Trigonal ScTl2InCl6 from first principles

The starting structure is a calculated one from the Alexandria database (agm004963027).

Method
The geometry is from PBEsol (our DFT code, 420 eV cutoff) under symmetry constraints. Single-point runs followed with the hybrid HSE06 (VASP). Values from the machine-learned potential MACE-MPA-0 follow a separate relaxation.

Computing times, on virtual CPUs of a shared AMD EPYC server
Method | k-points | One run
PBEsol (our DFT code) | 4×4×4 | 25 s on 1 CPU
LC-ωPBE (our DFT code) | 3×3×3 | 72 s on 2 CPUs
HSE06 (VASP) | 3×3×3 | not given
HSE06+BSE (VASP) | 4×4×4 | not given
MACE-MPA-0 | n/a | under 1 s on 1 CPU
One run is the wall time to compute the 10-atom cell from scratch, at fixed geometry with those k-points, plus any analysis of its bands, orbitals and charges, which differs between methods. The time of a method with +BSE in its name includes its semilocal bands and screening, but not the run whose gap it borrows.

Spin-orbit coupling is left out of the properties listed below, though the crystal holds Tl.

Structure
data_ScTl2InCl6
_symmetry_space_group_name_H-M 'R3'
_symmetry_Int_Tables_number 146
_cell_length_a 7.555
_cell_length_b 7.555
_cell_length_c 18.508
_cell_angle_alpha 90
_cell_angle_beta 90
_cell_angle_gamma 120
loop_
_atom_site_label
_atom_site_fract_x
_atom_site_fract_y
_atom_site_fract_z
Cl1 0.3694 0.0919 0.1113
Cl2 0.2961 0.3874 0.2895
Sc1 0 0 0.7054
In1 0 0 0.2133
Tl1 0 0 0.002
Tl2 0 0 0.4891

Properties
Property | Method and value
Band gap (eV) | PBEsol gives 2.60, HSE06 gives 3.68
Formation energy (eV/atom) | PBEsol gives −1.439, MACE-MPA-0 gives −1.562
Volume per atom (Å³) | PBEsol gives 30.50, MACE-MPA-0 gives 34.00
Mean static permittivity | PBEsol gives 14.4

In PBEsol the gap is indirect; the valence edge is mainly Cl p and In s; the conduction edge is mainly Sc d. LC-ωPBE typically makes a semiconductor's gap 4.5 eV too wide. The hybrid LC-ωPBE in our DFT code disagrees on the band gap, giving 8.50 eV. r2SCAN in our DFT code has no result, as it relaxes the parent to another structure. r2SCAN in the program VASP has no result, as it relaxes the parent to another structure. Excitons were added by the Bethe-Salpeter equation (HSE06+BSE, in VASP), on PBEsol bands moved rigidly to the gap of HSE06. In tests, such excitons' binding energies lay up to 35% above those of published calculations. The ions are held still. In a polar crystal their screening weakens the real binding, at times severalfold if it is well under 1 eV. The equation's k-mesh and limited bands can put its refractive index 5% off, or 10% near the absorption edge. HSE06's gap is often 1 to 3 eV too narrow in a wide-gap crystal, and about 1 eV in a thin film, which puts the excitons too low by as much, and an index up to 15% too high. In HSE06+BSE, the lowest direct exciton's binding energy is 0.55 eV, the lowest bright exciton's energy is 3.19 eV and the mean refractive index at 589 nm is 2.33. The binding energy counts from the smallest direct gap, and that exciton is bright.

Stability
At 0 K, PBEsol finds no imaginary vibration at the zone centre.